Relaxed structures from a DFT study of W on C's site in SiC (F-43m)

They can include metastable forms and reference structures, such as a clean host or a free molecule. Learned potentials proposed many of the starting structures, and made any amorphous part.

A periodic cell (C35Si36W, net moment 2 μB), relaxed in HSE06:
72
Lattice="0 -4.3567 8.7134 8.7134 0 4.3567 -4.3567 8.7134 0" pbc="T T T"
C -1.054 3.24 1.069
Si 0.154 2.024 2.022
Si -2.153 4.327 2.179
Si 2.173 4.389 2.191
Si -0.019 6.535 2.198
Si 2.307 -0.12 2.558
C -1.041 1.078 3.244
C 1.111 3.24 3.219
C -1.092 5.427 3.28
C 3.251 5.464 3.284
C 1.075 7.621 3.276
C 1.065 -1.172 3.405
C 3.355 1.125 3.398
Si 3.974 8.591 4.235
Si -2.142 2.183 4.335
Si 0.001 4.313 4.332
Si -0.016 0.007 4.39
Si 4.414 0.007 4.423
Si 2.183 2.222 4.368
Si 6.508 2.21 4.359
Si 4.337 4.374 4.37
Si -2.174 6.479 4.423
Si 2.111 6.485 4.369
C 1.082 1.138 5.424
C -1.089 3.265 5.443
C 1.046 5.41 5.448
C 3.273 -1.083 5.457
C 5.475 1.106 5.489
C 3.261 3.294 5.469
C -3.297 5.425 5.482
C 5.437 5.434 5.474
C 3.142 7.54 5.483
Si 4.351 -2.171 6.547
Si 2.181 0.074 6.484
Si -0.012 2.193 6.539
Si 4.362 2.203 6.544
Si -2.202 4.35 6.505
Si 2.164 4.37 6.549
Si -0.015 -2.172 6.557
Si 6.535 0.005 6.571
Si 4.356 6.545 6.552
C 1.057 -0.954 7.537
C 5.435 -1.079 7.64
C -1.11 1.116 7.629
C 3.268 1.117 7.619
C -3.294 3.256 7.632
C 1.07 3.275 7.632
C 5.454 3.273 7.632
C -1.107 5.462 7.616
C 3.253 5.455 7.639
Si 2.294 -1.808 8.585
Si 6.525 -2.16 8.725
Si -0.022 0.033 8.714
Si 4.399 0.074 8.713
Si -2.21 2.141 8.741
Si 2.163 2.185 8.714
Si 0.009 4.377 8.719
Si 4.344 4.357 8.715
W 1.679 -3.888 9.199
C 5.4 -3.243 9.787
C 7.602 -1.077 9.826
C 3.339 -0.953 9.823
C 1.072 1.106 9.81
C 5.469 1.141 9.805
C -1.095 3.263 9.828
C 3.243 3.275 9.797
Si 2.104 4.359 10.845
Si 4.332 -2.157 10.894
Si 6.515 0.022 10.903
Si 4.339 2.195 10.892
C 7.482 -3.238 11.901
C 5.418 -1.06 11.989

A periodic cell (C35Si36W, charge +1, net moment 1 μB), relaxed in HSE06:
72
Lattice="0 -4.3567 8.7134 8.7134 0 4.3567 -4.3567 8.7134 0" pbc="T T T"
C -1.06 3.248 1.071
Si 0.116 2.064 2.06
Si -2.155 4.331 2.18
Si 2.172 4.384 2.192
Si -0.008 6.529 2.198
Si 2.38 -0.113 2.577
C 1.111 3.244 3.232
C -1.049 1.08 3.251
C -1.088 5.43 3.276
C 3.251 5.459 3.284
C 1.083 7.623 3.277
C 1.076 -1.153 3.361
C 3.381 1.14 3.412
Si 3.93 8.572 4.151
Si -2.15 2.186 4.339
Si 0.002 4.321 4.337
Si -0.008 0.013 4.379
Si 4.428 0.005 4.436
Si 2.188 2.223 4.378
Si 6.51 2.214 4.359
Si 4.342 4.371 4.367
Si -2.169 6.483 4.408
Si 2.121 6.482 4.371
C 1.088 1.129 5.428
C -1.09 3.266 5.442
C 3.272 -1.089 5.459
C 5.487 1.105 5.492
C 3.268 3.295 5.469
C -3.293 5.433 5.472
C 1.048 5.418 5.462
C 5.444 5.435 5.467
C 3.182 7.551 5.48
Si -0.017 -2.164 6.535
Si 2.183 0.061 6.492
Si -0.005 2.193 6.534
Si 4.365 2.2 6.546
Si -2.202 4.347 6.498
Si 4.343 -2.175 6.553
Si 6.542 0.006 6.571
Si 2.172 4.367 6.551
Si 4.36 6.524 6.552
C 5.433 -1.084 7.635
C 1.062 -0.988 7.553
C -1.099 1.111 7.624
C 3.269 1.109 7.618
C -3.297 3.261 7.63
C 1.077 3.273 7.627
C 5.455 3.275 7.631
C -1.133 5.431 7.64
C 3.257 5.456 7.638
Si 2.296 -1.845 8.604
Si 6.528 -2.16 8.719
Si -0.017 0.026 8.715
Si 4.396 0.066 8.713
Si -2.198 2.13 8.729
Si 2.167 2.181 8.709
Si 0.013 4.366 8.71
Si 4.346 4.356 8.712
W 1.611 -3.9 9.249
C 5.394 -3.243 9.774
C 7.608 -1.071 9.812
C 3.334 -0.973 9.826
C 1.076 1.103 9.806
C 5.464 1.135 9.805
C -1.096 3.273 9.819
C 3.244 3.274 9.793
Si 2.096 4.36 10.825
Si 4.351 -2.151 10.899
Si 6.523 0.022 10.897
Si 4.331 2.184 10.883
C 7.473 -3.22 11.872
C 5.43 -1.056 11.986

A periodic cell (C35Si36W, charge -2), relaxed in HSE06:
72
Lattice="0 -4.3567 8.7134 8.7134 0 4.3567 -4.3567 8.7134 0" pbc="T T T"
C -1.037 3.225 1.057
Si 0.209 1.963 1.966
Si -2.141 4.317 2.172
Si -0.02 6.531 2.188
Si 2.287 -0.1 2.524
C -1.019 1.065 3.231
C 1.124 3.223 3.2
C -1.084 5.413 3.281
C 3.254 5.46 3.275
C 1.074 7.612 3.271
C 1.085 -1.17 3.424
C 3.355 1.109 3.413
Si -2.125 2.168 4.328
Si 6.509 2.201 4.347
Si 0.01 4.296 4.323
Si 4.018 8.608 4.262
Si -0.004 -0.004 4.396
Si 4.415 -0.001 4.423
Si 2.191 2.212 4.364
Si 4.34 4.372 4.363
Si -2.164 6.477 4.427
Si 2.114 6.483 4.36
C 1.088 1.137 5.422
C -1.083 3.256 5.437
C 1.057 5.396 5.431
C 3.285 -1.087 5.46
C 5.481 1.104 5.484
C 3.263 3.292 5.467
C -3.298 5.422 5.471
C 5.437 5.418 5.475
C 3.126 7.538 5.467
Si 2.191 0.074 6.483
Si -0.013 2.188 6.54
Si 4.369 2.2 6.536
Si -2.21 4.357 6.501
Si 2.168 4.374 6.547
Si 0.007 6.528 6.542
Si 4.381 6.581 6.528
Si 0.007 -2.197 6.592
Si 6.543 -0.001 6.56
C 1.073 -0.938 7.539
C 5.447 -1.079 7.636
C -1.114 1.116 7.63
C 3.277 1.121 7.611
C -3.298 3.231 7.598
C 1.068 3.275 7.629
C 5.465 3.265 7.63
C -1.077 5.467 7.584
C 3.264 5.462 7.626
Si 2.276 -1.848 8.599
Si 6.537 -2.164 8.726
Si -0.015 0.037 8.706
Si 4.401 0.07 8.703
Si 2.16 2.181 8.709
Si 0.006 4.392 8.731
Si 4.349 4.36 8.708
Si -2.226 2.147 8.752
W 1.752 -3.945 9.136
C 5.414 -3.241 9.787
C 7.614 -1.09 9.838
C 3.338 -0.941 9.804
C 1.078 1.099 9.808
C 5.479 1.128 9.792
C -1.067 3.235 9.835
C 3.243 3.27 9.786
Si 2.105 4.353 10.846
Si 4.3 -2.179 10.871
Si 2.182 0.028 10.894
Si 6.517 0.016 10.901
Si 4.353 2.193 10.883
C 7.471 -3.258 11.907
C 5.41 -1.07 11.979

A periodic cell (C35Si36W, charge -1, net moment 1 μB), relaxed in HSE06:
72
Lattice="0 -4.3567 8.7134 8.7134 0 4.3567 -4.3567 8.7134 0" pbc="T T T"
C -1.046 3.234 1.066
Si 0.18 1.993 1.996
Si -2.146 4.322 2.177
Si 2.176 4.388 2.188
Si -0.022 6.538 2.191
Si 2.326 -0.061 2.531
C -1.029 1.074 3.24
C 1.118 3.231 3.215
C -1.087 5.423 3.279
C 3.25 5.463 3.282
C 1.074 7.62 3.277
C 1.089 -1.149 3.389
C 3.372 1.13 3.43
Si 3.954 8.595 4.211
Si -2.134 2.176 4.332
Si 0.004 4.307 4.329
Si -0.003 0.006 4.388
Si 4.42 0.004 4.436
Si 2.189 2.221 4.377
Si 6.507 2.212 4.353
Si 4.338 4.375 4.367
Si -2.167 6.489 4.414
Si 2.11 6.483 4.368
C 1.088 1.134 5.431
C -1.09 3.26 5.441
C 1.047 5.404 5.445
C 3.279 -1.086 5.462
C 5.486 1.107 5.492
C 3.264 3.299 5.474
C -3.297 5.433 5.47
C 5.438 5.426 5.475
C 3.136 7.538 5.476
Si 2.186 0.063 6.494
Si -0.011 2.192 6.54
Si 4.365 2.202 6.542
Si -2.205 4.361 6.5
Si 4.37 6.563 6.541
Si -0.004 -2.18 6.571
Si 4.351 -2.182 6.551
Si 6.543 0.004 6.569
Si 2.165 4.375 6.552
C 5.439 -1.077 7.638
C 1.075 -0.969 7.558
C -1.107 1.112 7.627
C 3.271 1.119 7.615
C -3.304 3.24 7.609
C 1.067 3.278 7.632
C 5.459 3.271 7.632
C -1.1 5.456 7.604
C 3.26 5.465 7.633
Si 2.287 -1.865 8.637
Si 6.529 -2.159 8.726
Si -0.014 0.03 8.713
Si 4.396 0.074 8.708
Si -2.21 2.134 8.744
Si 2.159 2.184 8.709
Si -0.006 4.389 8.723
Si 4.345 4.362 8.71
W 1.667 -3.951 9.162
C 5.396 -3.238 9.781
C 7.612 -1.079 9.827
C 3.339 -0.938 9.819
C 1.073 1.105 9.811
C 5.472 1.135 9.797
C -1.081 3.254 9.827
C 3.24 3.276 9.788
Si 2.093 4.359 10.835
Si 4.313 -2.163 10.885
Si 6.519 0.021 10.899
Si 4.339 2.191 10.883
C 7.458 -3.237 11.883
C 5.416 -1.06 11.983

A periodic cell (C35Si36W), relaxed in HSE06:
72
Lattice="0 -4.3567 8.7134 8.7134 0 4.3567 -4.3567 8.7134 0" pbc="T T T"
C -1.052 3.241 1.076
Si 0.143 2.029 2.032
Si -2.151 4.328 2.182
Si 2.17 4.393 2.199
Si -0.025 6.547 2.189
Si 2.344 -0.022 2.502
C -1.039 1.081 3.248
C 1.111 3.239 3.228
C 1.093 -1.124 3.35
C -1.089 5.433 3.275
C 3.246 5.463 3.291
C 1.073 7.625 3.279
C 3.377 1.143 3.428
Si 3.885 8.527 4.164
Si -2.143 2.182 4.337
Si -0.005 4.315 4.335
Si -0.001 0.013 4.381
Si 4.419 0.007 4.44
Si 2.188 2.224 4.386
Si 6.513 2.214 4.361
Si 4.341 4.375 4.371
Si -2.168 6.503 4.398
Si 2.097 6.472 4.376
C 1.089 1.127 5.441
C -1.094 3.262 5.445
C 3.276 -1.087 5.464
C 5.487 1.107 5.494
C 3.267 3.3 5.476
C -3.292 5.444 5.464
C 1.034 5.403 5.46
C 5.442 5.433 5.475
C 3.134 7.522 5.492
Si 2.184 0.049 6.507
Si -0.008 2.193 6.541
Si 4.363 2.202 6.546
Si -2.202 4.361 6.496
Si 4.366 6.546 6.55
Si -0.005 -2.169 6.552
Si 4.341 -2.18 6.558
Si 6.539 0.006 6.576
Si 2.168 4.372 6.555
C 5.432 -1.079 7.641
C 1.082 -1.007 7.584
C -1.1 1.109 7.628
C 3.269 1.113 7.62
C -3.313 3.244 7.617
C 1.074 3.277 7.632
C 5.455 3.274 7.634
C -1.115 5.441 7.629
C 3.259 5.463 7.639
Si 6.528 -2.156 8.725
Si 2.323 -1.871 8.678
Si -0.012 0.024 8.721
Si 4.399 0.077 8.715
Si -2.202 2.135 8.74
Si 2.162 2.185 8.71
Si 0.001 4.379 8.716
Si 4.345 4.362 8.712
W 1.583 -3.931 9.156
C 5.389 -3.234 9.78
C 7.616 -1.073 9.821
C 3.351 -0.93 9.842
C 1.07 1.111 9.812
C 5.471 1.138 9.804
C -1.094 3.279 9.806
C 3.241 3.277 9.791
Si 2.09 4.363 10.827
Si 4.335 -2.149 10.902
Si 6.525 0.023 10.9
Si 4.329 2.183 10.882
C 7.469 -3.227 11.874
C 5.43 -1.055 11.991

A periodic cell (C35Si36W, charge +4), relaxed in DD-RSH-CAM:
72
Lattice="0 -4.3567 8.7134 8.7134 0 4.3567 -4.3567 8.7134 0" pbc="T T T"
C -1.179 3.33 1.057
W 1.916 1.917 1.922
Si 2.219 -0.366 2.225
Si -0.369 2.219 2.215
Si -2.234 4.395 2.188
Si 0.036 6.497 2.186
C 1.114 3.269 3.246
C 1.052 -1.177 3.329
C -1.186 1.057 3.322
C 3.261 1.104 3.255
C -1.091 5.438 3.262
C 3.294 5.48 3.291
C 1.1 7.62 3.259
Si 6.51 2.176 4.346
Si 4.374 -0.05 4.365
Si -0.017 -0.007 4.363
Si -0.045 4.367 4.373
Si 4.362 4.369 4.366
Si -2.182 6.482 4.399
Si 2.192 6.555 4.362
Si 2.191 2.2 4.511
C 3.261 -1.099 5.435
C 1.07 1.099 5.435
C 5.423 1.088 5.427
C -1.092 3.247 5.439
C 1.118 5.426 5.405
C 5.424 5.464 5.445
C 3.289 3.289 5.469
C -3.276 5.418 5.462
C 3.281 7.653 5.472
Si -0.024 -2.181 6.494
Si 2.184 0.03 6.494
Si 6.493 -0.016 6.53
Si -0.01 2.181 6.547
Si 4.366 2.179 6.547
Si -2.18 4.329 6.513
Si 2.173 4.362 6.546
Si 0.035 6.526 6.483
Si 4.322 6.506 6.541
C 1.054 -1.038 7.531
C -1.025 5.406 7.543
C 5.432 -1.109 7.617
C -1.09 1.079 7.611
C 3.257 1.088 7.614
C 1.09 3.263 7.616
C 5.438 3.269 7.629
C 3.253 5.435 7.625
C -3.24 3.284 7.653
Si 2.218 -2.142 8.348
Si 6.545 -2.18 8.695
Si -0.007 0.007 8.697
Si 4.369 0.015 8.662
Si -2.178 2.141 8.697
Si 2.188 2.194 8.7
Si 6.476 2.18 8.747
Si 0.024 4.342 8.707
Si 4.344 4.351 8.715
C 5.477 -3.284 9.795
C 3.259 -1.109 9.812
C 7.606 -1.09 9.787
C 1.099 1.086 9.778
C 5.405 1.069 9.828
C -1.029 3.182 9.772
C 3.271 3.263 9.807
Si 4.521 -2.175 10.89
Si 6.542 0.005 10.88
Si 2.205 0.162 10.893
Si 4.362 2.202 10.899
Si 2.208 4.342 10.899
C 7.644 -3.244 12.003
C 5.456 -1.066 11.989
Si 4.354 4.356 13.068

A periodic cell (C35Si36W, charge +3, net moment 1 μB), relaxed in DD-RSH-CAM:
72
Lattice="0 -4.3567 8.7134 8.7134 0 4.3567 -4.3567 8.7134 0" pbc="T T T"
Si 0.069 0.076 0.075
C -1.184 3.347 1.051
W 1.756 1.747 1.759
Si -2.242 4.415 2.185
Si 0.062 6.489 2.186
Si 2.323 -0.408 2.327
Si -0.407 2.324 2.316
C 3.246 1.094 3.238
C 1.106 3.252 3.224
C 1.048 -1.182 3.347
C -1.191 1.054 3.337
C -1.089 5.445 3.266
C 3.28 5.463 3.279
C 1.102 7.626 3.267
Si 6.509 2.176 4.341
Si -0.018 -0.006 4.374
Si 4.367 -0.027 4.356
Si 2.179 2.192 4.426
Si -0.021 4.356 4.356
Si 4.354 4.363 4.358
Si -2.18 6.477 4.419
Si 2.208 6.561 4.358
C 3.268 -1.094 5.442
C 1.072 1.108 5.419
C 5.427 1.091 5.431
C -1.091 3.254 5.434
C 3.278 3.273 5.447
C 1.128 5.427 5.396
C 5.415 5.473 5.441
C -3.276 5.415 5.474
C 3.285 7.661 5.471
Si -0.025 -2.183 6.509
Si 6.498 -0.013 6.53
Si 2.184 0.054 6.482
Si -0.009 2.181 6.537
Si 4.36 2.181 6.538
Si -2.178 4.326 6.527
Si 2.178 4.351 6.533
Si 0.056 6.525 6.475
Si 4.318 6.519 6.539
C 1.052 -1.018 7.527
C -1.006 5.401 7.538
C 5.431 -1.104 7.622
C -1.096 1.08 7.605
C 3.264 1.09 7.616
C 1.095 3.257 7.613
C 5.439 3.271 7.627
C 3.253 5.431 7.624
C -3.245 3.291 7.662
Si 2.324 -2.038 8.308
Si 6.538 -2.185 8.701
Si -0.007 0.022 8.697
Si 4.354 0.004 8.685
Si -2.181 2.151 8.696
Si 2.192 2.19 8.706
Si 0.041 4.342 8.711
Si 4.344 4.353 8.718
Si 6.465 2.178 8.765
C 5.473 -3.284 9.804
C 3.246 -1.128 9.809
C 7.604 -1.094 9.792
C 1.11 1.072 9.78
C 5.395 1.073 9.838
C -1.01 3.175 9.768
C 3.272 3.267 9.812
Si 4.45 -2.189 10.881
Si 6.528 -0.005 10.884
Si 2.198 0.085 10.884
Si 4.356 2.205 10.917
Si 2.215 4.354 10.912
C 7.65 -3.243 12.014
C 5.436 -1.08 11.98

A periodic cell (C35Si36W, charge +2), relaxed in DD-RSH-CAM:
72
Lattice="0 -4.3567 8.7134 8.7134 0 4.3567 -4.3567 8.7134 0" pbc="T T T"
Si 0.072 0.079 0.08
C -1.183 3.351 1.055
W 1.638 1.626 1.636
Si -2.24 4.419 2.183
Si 0.067 6.486 2.184
Si 2.367 -0.394 2.368
Si -0.382 2.362 2.354
C 3.252 1.095 3.245
C 1.107 3.258 3.23
C -1.19 1.061 3.34
C -1.088 5.447 3.27
C 3.274 5.457 3.273
C 1.102 7.625 3.27
C 1.052 -1.181 3.352
Si 6.512 2.18 4.342
Si -0.015 -0.001 4.373
Si 4.365 -0.014 4.354
Si 2.177 2.191 4.388
Si -0.008 4.352 4.352
Si 4.352 4.364 4.355
Si -2.18 6.479 4.423
Si 2.209 6.555 4.357
C 3.272 -1.092 5.445
C 1.076 1.112 5.414
C 5.433 1.092 5.437
C -1.091 3.257 5.435
C 3.275 3.268 5.441
C 1.128 5.431 5.4
C 5.413 5.477 5.443
C -3.275 5.414 5.479
C 3.274 7.653 5.469
Si -0.023 -2.182 6.517
Si 6.506 -0.008 6.533
Si 2.183 0.058 6.48
Si -0.008 2.18 6.534
Si 4.359 2.184 6.534
Si -2.177 4.327 6.535
Si 2.182 4.349 6.529
Si 0.061 6.525 6.477
Si 4.32 6.528 6.54
C 1.057 -1.013 7.528
C -1.004 5.405 7.537
C 5.433 -1.101 7.621
C -1.095 1.081 7.607
C 3.268 1.092 7.615
C 1.095 3.257 7.614
C 5.439 3.274 7.628
C 3.254 5.433 7.626
C -3.25 3.281 7.654
Si 2.364 -1.998 8.328
Si 6.534 -2.184 8.704
Si -0.004 0.02 8.701
Si 4.352 0.001 8.697
Si -2.181 2.158 8.699
Si 2.191 2.185 8.708
Si 0.037 4.345 8.712
Si 4.345 4.353 8.721
Si 6.467 2.177 8.769
C 5.465 -3.282 9.803
C 3.254 -1.121 9.81
C 7.606 -1.093 9.793
C 1.115 1.066 9.783
C 5.398 1.078 9.837
C -1.005 3.173 9.77
C 3.27 3.267 9.812
Si 4.414 -2.19 10.878
Si 2.197 0.049 10.883
Si 6.524 -0.005 10.887
Si 4.354 2.2 10.92
Si 2.207 4.358 10.91
C 7.641 -3.246 12.007
C 5.432 -1.085 11.978

A periodic cell (C35Si36W, net moment 2 μB), relaxed in DD-RSH-CAM:
72
Lattice="0 -4.3567 8.7134 8.7134 0 4.3567 -4.3567 8.7134 0" pbc="T T T"
C -1.055 3.241 1.069
Si 0.151 2.027 2.025
Si -2.154 4.328 2.18
Si 2.173 4.389 2.191
Si -0.019 6.535 2.199
Si 2.309 -0.122 2.558
C -1.042 1.079 3.245
C 1.111 3.241 3.22
C -1.092 5.427 3.281
C 3.251 5.464 3.284
C 1.075 7.622 3.276
C 1.064 -1.171 3.404
C 3.355 1.126 3.398
Si 3.974 8.589 4.233
Si -2.143 2.183 4.336
Si 0.001 4.314 4.332
Si -0.016 0.008 4.39
Si 4.413 0.007 4.423
Si 2.183 2.222 4.368
Si 6.507 2.21 4.359
Si 4.337 4.374 4.37
Si -2.174 6.48 4.423
Si 2.112 6.486 4.369
C 1.082 1.138 5.424
C -1.089 3.265 5.443
C 1.047 5.411 5.448
C 3.272 -1.083 5.457
C 5.475 1.106 5.489
C 3.261 3.294 5.469
C -3.297 5.425 5.481
C 5.437 5.434 5.474
C 3.142 7.541 5.484
Si 4.352 -2.17 6.546
Si 2.181 0.074 6.484
Si -0.012 2.194 6.538
Si 4.361 2.203 6.544
Si -2.202 4.35 6.505
Si 2.165 4.37 6.549
Si -0.015 -2.173 6.557
Si 6.534 0.005 6.572
Si 4.356 6.545 6.551
C 1.057 -0.955 7.537
C 5.435 -1.079 7.64
C -1.11 1.115 7.629
C 3.268 1.116 7.619
C -3.293 3.255 7.63
C 1.07 3.275 7.631
C 5.454 3.273 7.632
C -1.105 5.461 7.614
C 3.253 5.456 7.639
Si 2.295 -1.81 8.583
Si 6.525 -2.16 8.725
Si -0.022 0.033 8.714
Si 4.398 0.073 8.714
Si -2.21 2.141 8.741
Si 2.162 2.185 8.714
Si 0.009 4.377 8.718
Si 4.344 4.357 8.715
W 1.679 -3.889 9.199
C 5.401 -3.243 9.786
C 7.602 -1.077 9.826
C 3.339 -0.954 9.823
C 1.072 1.106 9.81
C 5.468 1.141 9.805
C -1.093 3.261 9.827
C 3.243 3.275 9.797
Si 2.105 4.359 10.845
Si 4.332 -2.157 10.894
Si 6.515 0.022 10.903
Si 4.338 2.195 10.892
C 7.483 -3.237 11.902
C 5.418 -1.06 11.989

A periodic cell (C35Si36W, charge -1, net moment 1 μB), relaxed in DD-RSH-CAM:
72
Lattice="0 -4.3567 8.7134 8.7134 0 4.3567 -4.3567 8.7134 0" pbc="T T T"
C -1.046 3.234 1.066
Si 0.176 1.996 2
Si -2.147 4.323 2.178
Si 2.176 4.389 2.189
Si -0.022 6.539 2.192
Si 2.327 -0.062 2.531
C -1.03 1.074 3.241
C 1.118 3.232 3.215
C -1.088 5.424 3.279
C 3.249 5.463 3.283
C 1.073 7.62 3.277
C 1.088 -1.149 3.389
C 3.371 1.13 3.429
Si 3.954 8.591 4.211
Si -2.135 2.176 4.333
Si 0.003 4.308 4.33
Si -0.004 0.006 4.389
Si 4.419 0.005 4.436
Si 2.189 2.22 4.377
Si 6.507 2.211 4.353
Si 4.338 4.374 4.367
Si -2.168 6.489 4.414
Si 2.11 6.484 4.369
C 1.088 1.133 5.431
C -1.089 3.26 5.44
C 1.048 5.405 5.445
C 3.278 -1.085 5.462
C 5.486 1.107 5.491
C 3.264 3.298 5.474
C -3.297 5.433 5.469
C 5.438 5.426 5.474
C 3.136 7.538 5.477
Si 4.351 -2.181 6.55
Si 2.186 0.063 6.495
Si -0.011 2.192 6.539
Si 4.365 2.201 6.542
Si -2.204 4.361 6.498
Si 4.37 6.562 6.541
Si -0.004 -2.18 6.569
Si 6.542 0.005 6.569
Si 2.166 4.375 6.551
C 5.439 -1.077 7.638
C 1.074 -0.97 7.559
C -1.107 1.111 7.626
C 3.271 1.118 7.616
C -3.303 3.239 7.608
C 1.067 3.278 7.631
C 5.458 3.27 7.632
C -1.099 5.456 7.603
C 3.26 5.465 7.632
Si 2.291 -1.863 8.635
Si 6.529 -2.159 8.725
Si -0.015 0.03 8.713
Si 4.396 0.074 8.709
Si -2.21 2.133 8.743
Si 2.159 2.184 8.71
Si -0.004 4.389 8.723
Si 4.345 4.363 8.71
W 1.669 -3.952 9.158
C 5.397 -3.238 9.781
C 7.612 -1.08 9.827
C 3.34 -0.938 9.82
C 1.073 1.105 9.811
C 5.472 1.135 9.799
C -1.081 3.254 9.825
C 3.24 3.276 9.788
Si 2.094 4.359 10.836
Si 4.314 -2.164 10.885
Si 6.519 0.021 10.899
Si 4.338 2.191 10.884
C 7.46 -3.237 11.884
C 5.416 -1.06 11.983

A periodic cell (C35Si36W, charge +1, net moment 1 μB), relaxed in DD-RSH-CAM:
72
Lattice="0 -4.3567 8.7134 8.7134 0 4.3567 -4.3567 8.7134 0" pbc="T T T"
C -1.061 3.249 1.071
Si 0.113 2.067 2.063
Si -2.156 4.332 2.181
Si 2.172 4.384 2.192
Si -0.008 6.529 2.199
Si 2.382 -0.115 2.576
C 1.111 3.245 3.233
C -1.05 1.08 3.252
C -1.088 5.43 3.276
C 3.251 5.458 3.284
C 1.083 7.623 3.278
C 1.075 -1.152 3.361
C 3.381 1.14 3.412
Si 3.931 8.568 4.148
Si -2.151 2.186 4.34
Si 0.001 4.321 4.338
Si -0.008 0.014 4.379
Si 4.428 0.005 4.436
Si 2.188 2.223 4.378
Si 6.51 2.214 4.359
Si 4.342 4.371 4.367
Si -2.169 6.484 4.408
Si 2.121 6.483 4.371
C 1.088 1.129 5.428
C -1.09 3.266 5.442
C 3.272 -1.088 5.459
C 5.486 1.105 5.492
C 3.268 3.294 5.469
C -3.293 5.433 5.472
C 1.048 5.419 5.462
C 5.444 5.435 5.467
C 3.182 7.552 5.481
Si -0.016 -2.165 6.535
Si 2.182 0.061 6.492
Si -0.006 2.193 6.534
Si 4.365 2.2 6.546
Si -2.203 4.347 6.498
Si 4.343 -2.174 6.553
Si 6.542 0.007 6.571
Si 2.172 4.367 6.55
Si 4.36 6.524 6.551
C 5.433 -1.084 7.635
C 1.062 -0.989 7.554
C -1.099 1.11 7.623
C 3.269 1.108 7.619
C -3.296 3.259 7.628
C 1.077 3.273 7.627
C 5.454 3.275 7.631
C -1.132 5.43 7.638
C 3.258 5.456 7.638
Si 2.298 -1.846 8.602
Si 6.528 -2.16 8.719
Si -0.018 0.027 8.715
Si 4.395 0.065 8.713
Si -2.198 2.131 8.729
Si 2.167 2.182 8.709
Si 0.013 4.366 8.71
Si 4.346 4.356 8.711
W 1.611 -3.9 9.249
C 5.395 -3.243 9.774
C 7.609 -1.071 9.812
C 3.334 -0.973 9.827
C 1.076 1.103 9.806
C 5.464 1.135 9.805
C -1.093 3.272 9.818
C 3.244 3.275 9.793
Si 2.097 4.36 10.826
Si 4.352 -2.152 10.899
Si 6.523 0.022 10.897
Si 4.331 2.184 10.883
C 7.473 -3.22 11.872
C 5.43 -1.056 11.986

A periodic cell (C35Si36W, charge -2), relaxed in DD-RSH-CAM:
72
Lattice="0 -4.3567 8.7134 8.7134 0 4.3567 -4.3567 8.7134 0" pbc="T T T"
C -1.037 3.224 1.057
Si 0.204 1.965 1.971
Si -2.14 4.316 2.174
Si -0.021 6.538 2.187
Si 2.284 -0.098 2.518
C -1.019 1.063 3.234
C 1.123 3.224 3.2
C -1.082 5.415 3.278
C 3.255 5.463 3.275
C 1.077 7.615 3.272
C 1.085 -1.167 3.421
C 3.352 1.109 3.41
Si -2.127 2.167 4.33
Si 6.508 2.201 4.348
Si 0.009 4.298 4.324
Si 4.026 8.613 4.266
Si -0.005 -0.005 4.399
Si 4.413 0.001 4.422
Si 2.19 2.212 4.364
Si 4.338 4.371 4.363
Si -2.165 6.478 4.423
Si 2.116 6.486 4.362
C 1.089 1.135 5.422
C -1.082 3.254 5.437
C 1.056 5.399 5.43
C 3.283 -1.087 5.458
C 5.48 1.102 5.485
C 3.262 3.292 5.468
C -3.298 5.422 5.465
C 5.437 5.413 5.476
C 3.129 7.542 5.468
Si 2.188 0.071 6.485
Si -0.013 2.185 6.54
Si 4.365 2.196 6.537
Si -2.21 4.357 6.495
Si 2.167 4.376 6.546
Si 0.003 6.527 6.542
Si 4.383 6.58 6.526
Si 0.01 -2.198 6.589
Si 6.542 -0.001 6.562
C 1.071 -0.94 7.544
C 5.445 -1.081 7.634
C -1.114 1.115 7.629
C 3.274 1.117 7.614
C -3.293 3.233 7.601
C 1.068 3.274 7.627
C 5.463 3.261 7.628
C -1.081 5.464 7.585
C 3.265 5.464 7.623
Si 2.274 -1.852 8.601
Si 6.538 -2.163 8.725
Si -0.016 0.039 8.709
Si 4.4 0.067 8.705
Si 2.16 2.183 8.71
Si 0.012 4.394 8.729
Si 4.349 4.36 8.705
Si -2.226 2.141 8.753
W 1.758 -3.95 9.128
C 5.418 -3.241 9.787
C 7.614 -1.091 9.84
C 3.334 -0.943 9.806
C 1.077 1.103 9.811
C 5.476 1.128 9.794
C -1.068 3.239 9.83
C 3.246 3.27 9.787
Si 2.11 4.355 10.847
Si 4.303 -2.18 10.87
Si 2.182 0.031 10.896
Si 6.515 0.016 10.901
Si 4.356 2.196 10.886
C 7.475 -3.256 11.91
C 5.408 -1.072 11.979
